Hexagonal Al2ZnSnO6 from first principles

Al2ZnSnO6 was derived from Sc2CdSnO6 (P-6m2; itself made from InGaO3 by substitution) by replacing Cd by Zn, then replacing Sc by Al.

Method
We optimised the atoms and lattice with plane-wave PBEsol in VASP, keeping the symmetry. For comparison we relaxed it with the machine-learned potential MACE-MPA-0.

Computing times, on virtual CPUs of a shared server
Method | k-points | One run
PBEsol (VASP) | 10×10×3 | 2.9 min on 1 CPU
MACE-MPA-0 | n/a | under 1 s on 1 CPU
One run is the wall time to compute the 10-atom cell from scratch, at fixed geometry with those k-points, plus any analysis of its bands, orbitals and charges, which differs between methods.

A machine-learned potential finds that this structure, once disturbed, distorts and gains at least 287 meV per atom. The density of states is a broadened average over interpolated bands, and can be 20% or more from the value at the Fermi level itself.

Structure
The crystal is hexagonal (P-6m2). Its primitive cell in POSCAR format:
Al2ZnSnO6
1.0
3.2886 0 0
-1.6443 2.848 0
0 0 11.8301
O Al Zn Sn
6 2 1 1
Direct
0.3333 0.6667 0.1861
0.6667 0.3333 0.6699
0.6667 0.3333 0.3301
0.3333 0.6667 0.8139
0 0 0
0 0 0.5
0 0 0.2311
0 0 0.7689
0.3333 0.6667 0
0.6667 0.3333 0.5

Properties
Method | Formation energy (eV/atom) | Volume per atom (Å³) | Density of states at E_F (states/eV per atom)
PBEsol | −1.884 | 11.08 | 0.09
MACE-MPA-0 | −1.947 | 11.65 | n/a

It has no band gap in PBEsol.

Stability
At 0 K, MACE-MPA-0 finds it unstable against strain.